Crystal record: MgPt2Zn3 (P6/mmm)

This crystal was modelled from MgPd2Zn3 (P6/mmm) by replacing Pd by Pt.

r2SCAN: meta-GGA DFT (our DFT code), gave the structure
HSE06: hybrid DFT (our DFT code), relaxed for itself
PBEsol: plane-wave DFT (our DFT code), relaxed for itself
PET-OMat-S: machine-learned potential, relaxed for itself

Computing times, on virtual CPUs of a shared AMD EPYC server
Method | k-points | One run
r2SCAN (our DFT code) | 9×9×9 | 39 s on 1 CPU
PBEsol (our DFT code) | 9×9×9 | 27 s on 1 CPU
r2SCAN+rVV10 (VASP) | 9×9×9 | not given
mBEEF (VASP) | 9×9×9 | not given
HSE06 (our DFT code) | 7×7×7 | 35 s on 4 CPUs
HISS (our DFT code) | 7×7×7 | 38 s on 4 CPUs
PET-OMat-S | n/a | under 1 s on 1 CPU
One run is the wall time to compute the 6-atom cell from scratch, at fixed geometry with those k-points, plus any analysis of its bands, orbitals and charges, which differs between methods.

HSE06 tends to make a metal's bands too wide and its moments too large, so a GGA is often nearer to measurement. The density of states is a broadened average over interpolated bands, and can be 20% or more from the value at the Fermi level itself.

Property | r2SCAN | HSE06 | PBEsol | PET-OMat-S
Formation energy (eV/atom) | −0.525 | −0.575 | −0.469 | −0.480
Volume per atom (Å³) | 16.11 | 16.40 | 15.93 | 16.69
Bulk modulus (GPa) | n/a | 121 | 132 | 110
Density of states at E_F (states/eV per atom) | 0.30 | 0.29 | 0.32 | n/a
Shear modulus (GPa) | n/a | n/a | 43 | 28
Debye temperature from elasticity (K) | n/a | n/a | 267 | 220
Highest phonon at Γ (cm⁻¹) | 289 | 285 | 292 | 277

It has no band gap in r2SCAN. It has none in HSE06 or HISS either.

At 0 K, r2SCAN finds no imaginary vibration at the zone centre, though PET-OMat-S finds a vibration that is very soft or unstable.

The crystal is hexagonal (P6/mmm). Its primitive cell in POSCAR format:
MgPt2Zn3
1.0
5.1182 0 0
-2.5591 4.4325 0
0 0 4.2594
Mg Zn Pt
1 3 2
Direct
0 0 0
0.5 0 0.5
0.5 0.5 0.5
0 0.5 0.5
0.3333 0.6667 0
0.6667 0.3333 0